Relaxed structures: TaAl6

The outermost plane of Al on both faces of a (101) film of TaAl6 was replaced by Cu, Ga or In. The film has 21 atoms in its cell. They relaxed, at the in-plane lattice that an earlier step gave it.

A (101) film of TaAl6, about 8 Å thick ({771} on the underlying cubic axes), relaxed in PBEsol:
21
Lattice="2.8153 0 0 -1.4077 14.3966 0 0 0 21.0056" pbc="T T F"
Al 0 12.621 6.59
Al 0 8.481 7.085
Al 0 4.389 7.409
Ta 0 0.266 7.836
Al 1.408 10.689 7.995
Al 1.408 6.54 8.463
Al 1.408 2.438 8.798
Al 0 12.786 9.352
Al 0 8.704 9.783
Al 0 4.635 10.158
Ta 0 0.551 10.503
Al 1.408 10.862 10.848
Al 1.408 6.794 11.223
Al 1.408 2.711 11.654
Al 0 13.06 12.208
Al 0 8.958 12.542
Al 0 4.809 13.01
Ta 0 0.835 13.17
Al 1.408 11.109 13.597
Al 1.408 7.017 13.921
Al 1.408 2.876 14.416

A (101) film of TaAl6, about 8 Å thick ({771} on the underlying cubic axes), relaxed in r2SCAN:
21
Lattice="2.8153 0 0 -1.4077 14.3966 0 0 0 21.0056" pbc="T T F"
Al 0 12.588 6.608
Al 0 8.477 7.102
Al 0 4.414 7.425
Ta 0 0.259 7.824
Al 1.408 10.676 8.019
Al 1.408 6.546 8.483
Al 1.408 2.445 8.787
Al 0 12.775 9.357
Al 0 8.704 9.785
Al 0 4.641 10.153
Ta 0 0.551 10.503
Al 1.408 10.857 10.852
Al 1.408 6.794 11.221
Al 1.408 2.723 11.649
Al 0 13.053 12.219
Al 0 8.952 12.523
Al 0 4.822 12.986
Ta 0 0.842 13.182
Al 1.408 11.084 13.581
Al 1.408 7.021 13.904
Al 1.408 2.91 14.398

A (101) film of TaAl6, about 8 Å thick ({771} on the underlying cubic axes), with Cu for the outermost Al, relaxed in PBEsol:
21
Lattice="2.8153 0 0 -1.4077 14.3966 0 0 0 20.8219" pbc="T T F"
Cu 0 12.478 6.856
Al 0 8.465 6.998
Al 0 4.38 7.299
Ta 0 0.159 7.745
Al 1.408 10.698 7.863
Al 1.408 6.519 8.397
Al 1.408 2.39 8.628
Al 0 12.756 9.353
Al 0 8.715 9.68
Al 0 4.627 10.031
Ta 0 0.551 10.411
Al 1.408 10.871 10.791
Al 1.408 6.783 11.142
Al 1.408 2.742 11.469
Al 0 13.107 12.194
Al 0 8.979 12.425
Al 0 4.8 12.959
Ta 0 0.942 13.076
Al 1.408 11.118 13.523
Al 1.408 7.033 13.824
Cu 1.408 3.02 13.966

A (101) film of TaAl6, about 8 Å thick ({771} on the underlying cubic axes), with Cu for the outermost Al, relaxed in r2SCAN:
21
Lattice="2.8153 0 0 -1.4077 14.3966 0 0 0 20.8219" pbc="T T F"
Cu 0 12.452 6.854
Al 0 8.501 7.013
Al 0 4.414 7.313
Ta 0 0.154 7.737
Al 1.408 10.697 7.918
Al 1.408 6.543 8.406
Al 1.408 2.401 8.617
Al 0 12.744 9.358
Al 0 8.717 9.686
Al 0 4.636 10.02
Ta 0 0.551 10.411
Al 1.408 10.862 10.802
Al 1.408 6.78 11.136
Al 1.408 2.754 11.464
Al 0 13.097 12.205
Al 0 8.955 12.416
Al 0 4.801 12.904
Ta 0 0.947 13.085
Al 1.408 11.084 13.509
Al 1.408 6.997 13.809
Cu 1.408 3.045 13.968

A (101) film of TaAl6, about 8 Å thick ({771} on the underlying cubic axes), with Ga for the outermost Al, relaxed in PBEsol:
21
Lattice="2.8153 0 0 -1.4077 14.3966 0 0 0 20.8219" pbc="T T F"
Ga 0 12.606 6.542
Al 0 8.486 7.005
Al 0 4.395 7.315
Ta 0 0.236 7.747
Al 1.408 10.699 7.906
Al 1.408 6.542 8.37
Al 1.408 2.417 8.672
Al 0 12.779 9.297
Al 0 8.712 9.694
Al 0 4.632 10.056
Ta 0 0.551 10.411
Al 1.408 10.866 10.766
Al 1.408 6.786 11.128
Al 1.408 2.719 11.525
Al 0 13.081 12.15
Al 0 8.955 12.452
Al 0 4.799 12.916
Ta 0 0.865 13.075
Al 1.408 11.103 13.507
Al 1.408 7.011 13.817
Ga 1.408 2.892 14.279

A (101) film of TaAl6, about 8 Å thick ({771} on the underlying cubic axes), with Ga for the outermost Al, relaxed in r2SCAN:
21
Lattice="2.8153 0 0 -1.4077 14.3966 0 0 0 20.8219" pbc="T T F"
Ga 0 12.563 6.565
Al 0 8.476 7.025
Al 0 4.413 7.328
Ta 0 0.226 7.736
Al 1.408 10.678 7.934
Al 1.408 6.543 8.392
Al 1.408 2.418 8.659
Al 0 12.769 9.306
Al 0 8.711 9.696
Al 0 4.635 10.05
Ta 0 0.551 10.411
Al 1.408 10.863 10.772
Al 1.408 6.786 11.126
Al 1.408 2.729 11.516
Al 0 13.08 12.163
Al 0 8.955 12.43
Al 0 4.819 12.887
Ta 0 0.875 13.086
Al 1.408 11.085 13.494
Al 1.408 7.022 13.797
Ga 1.408 2.935 14.257

A (101) film of TaAl6, about 8 Å thick ({771} on the underlying cubic axes), with In for the outermost Al, relaxed in PBEsol:
21
Lattice="2.8153 0 0 -1.4077 14.3966 0 0 0 20.8219" pbc="T T F"
In 0 13.207 5.94
Al 0 8.358 6.973
Al 0 3.788 7.117
Ta 0 0.886 7.682
Al 1.408 10.773 7.663
Al 1.408 6.152 8.241
Al 0 13.015 8.828
Al 1.408 2.682 9.236
Al 0 8.591 9.614
Al 0 4.729 10.341
Ta 0 0.551 10.411
Al 1.408 10.769 10.481
Al 1.408 6.907 11.208
Al 0 12.816 11.586
Al 1.408 2.482 11.994
Al 0 9.346 12.581
Ta 0 0.215 13.14
Al 0 4.725 13.158
Al 1.408 11.71 13.705
Al 1.408 7.14 13.849
In 1.408 2.291 14.882

A (101) film of TaAl6, about 8 Å thick ({771} on the underlying cubic axes), with In for the outermost Al, relaxed in r2SCAN:
21
Lattice="2.8153 0 0 -1.4077 14.3966 0 0 0 20.8219" pbc="T T F"
In 0 13.192 5.914
Al 0 8.434 6.947
Al 0 3.941 7.27
Ta 0 0.871 7.671
Al 1.408 10.735 7.799
Al 1.408 6.319 8.263
Al 0 12.999 8.833
Al 1.408 2.658 9.24
Al 0 8.615 9.627
Al 0 4.77 10.199
Ta 0 0.551 10.411
Al 1.408 10.727 10.623
Al 1.408 6.883 11.195
Al 0 12.84 11.582
Al 1.408 2.498 11.989
Al 0 9.178 12.559
Al 0 4.763 13.023
Ta 0 0.23 13.151
Al 1.408 11.556 13.552
Al 1.408 7.064 13.875
In 1.408 2.306 14.908
